YAgAl (P-6m2)

The starting structure is a calculated one from the Alexandria database (agm002250688).

Method
Our DFT code relaxed the cell in r2SCAN, with our DFT code's soft PAW datasets, plane waves to 500 eV, Gaussian smearing of 0.1 eV. That geometry also served for the hybrid HSE06 (our DFT code). A copy was also relaxed with PBEsol (our DFT code) and the machine-learned potential MACE-MPA-0.

Computing times, on virtual CPUs of a shared AMD EPYC server
Method | k-points | One run
r2SCAN (our DFT code) | 10×10×6 | 50 s on 1 CPU
r2SCAN (VASP) | 10×10×6 | not given
PBEsol (our DFT code) | 10×10×6 | 33 s on 1 CPU
OFR2 (VASP) | 10×10×6 | not given
r2SCAN+D3(BJ)-ATM (our DFT code) | 10×10×6 | 30 s on 1 CPU
HSE06 (our DFT code) | 10×10×6 | 44 s on 8 CPUs
HSE12s (our DFT code) | 10×10×6 | 49 s on 8 CPUs
MACE-MPA-0 | n/a | under 1 s on 1 CPU
One run is the wall time to compute the 6-atom cell from scratch, at fixed geometry with those k-points, plus any analysis of its bands, orbitals and charges, which differs between methods.

HSE06 tends to make a metal's bands too wide and its moments too large, so a GGA is often nearer to measurement. The density of states is a broadened average over interpolated bands, and can be 20% or more from the value at the Fermi level itself.

Structure
The crystal is hexagonal (P-6m2). Its primitive cell in JSON:
{"lattice_angstrom": [[4.6087, 0.0, 0.0], [-2.3043, 3.9912, 0.0], [0.0, 0.0, 7.055]], "species": ["Al", "Al", "Y", "Y", "Ag", "Ag"], "fractional": [[0.6667, 0.3333, 0.2773], [0.6667, 0.3333, 0.7227], [0.0, 0.0, 0.0], [0.0, 0.0, 0.5], [0.3333, 0.6667, 0.2449], [0.3333, 0.6667, 0.7551]]}

Properties
Property | r2SCAN | HSE06 | PBEsol | MACE-MPA-0
Formation energy (eV/atom) | −0.463 | n/a | −0.449 | −0.431
Volume per atom (Å³) | 21.63 | n/a | 20.97 | 21.97
Bulk modulus (GPa) | n/a | n/a | 82 | 65
Density of states at E_F (states/eV per atom) | 0.43 | 0.33 | 0.57 | n/a
Shear modulus (GPa) | n/a | n/a | 46 | 37
Debye temperature from elasticity (K) | n/a | n/a | 336 | 304
Highest phonon at Γ (cm⁻¹) | n/a | n/a | 282 | 254

It has no band gap in r2SCAN. It has none in HSE06 or HSE12s either.

Stability
At 0 K, PBEsol finds no imaginary vibration at the zone centre, though MACE-MPA-0 finds it unstable, with imaginary vibration in a supercell of 48 atoms (down to 28i cm⁻¹).